Relaxed structures: W4GeSi7

Shear strain was applied to W4GeSi7 between [100] and [010]. The strain is the decrease of the right angle between them, in hundredths of a radian. Indices refer to the conventional cell of the ordered crystal (Pm). On the tetragonal axes of the simpler crystal in which Si and Ge aren't told apart, [010] is of the type <110> and [100] is of the type <111>. Only the atoms relaxed in the strained cells.

W4GeSi7 (Pm), +1.8% shear strain between [100] and [010], relaxed in PBE (VASP):
12
Lattice="4.574 0.0412 0 0.0413 4.5902 0 -0.0275 -0.0002 7.942" pbc="T T T"
W 0.001 0 0.001
Si 1.156 2.303 0.626
Si 2.289 0.023 1.327
W 3.438 2.326 1.957
Si 4.532 0.041 2.627
Ge 1.152 2.308 3.303
W 2.342 4.61 3.985
Si 3.419 2.323 4.663
Si 0.002 0.002 5.305
W 1.145 2.304 5.977
Si 2.3 4.608 6.616
Si 3.435 2.327 7.293

W4GeSi7 (Pm), +3.6% shear strain between [100] and [010], relaxed in PBE (VASP):
12
Lattice="4.574 0.0823 0 0.0826 4.5902 0 -0.0275 -0.0005 7.942" pbc="T T T"
W 0.083 4.59 0.001
Si 1.177 2.31 0.626
Si 2.289 0.045 1.327
W 3.459 2.358 1.957
Si 4.532 0.082 2.627
Ge 1.173 2.322 3.303
W 2.384 4.63 3.985
Si 3.44 2.352 4.663
Si 0.002 0.004 5.305
W 1.165 2.314 5.977
Si 2.341 4.626 6.616
Si 3.456 2.36 7.293

W4GeSi7 (Pm), +5.4% shear strain between [100] and [010], relaxed in PBE (VASP):
12
Lattice="4.574 0.1235 0 0.1239 4.5902 0 -0.0275 -0.0007 7.942" pbc="T T T"
W 0.124 4.589 0.001
Si 1.198 2.318 0.626
Si 2.289 0.068 1.326
W 3.479 2.389 1.957
Si 4.532 0.123 2.628
Ge 1.194 2.335 3.302
W 2.425 4.65 3.985
Si 3.46 2.38 4.664
Si 0.003 0.006 5.305
W 1.186 2.323 5.977
Si 2.383 4.644 6.617
Si 3.477 2.392 7.292
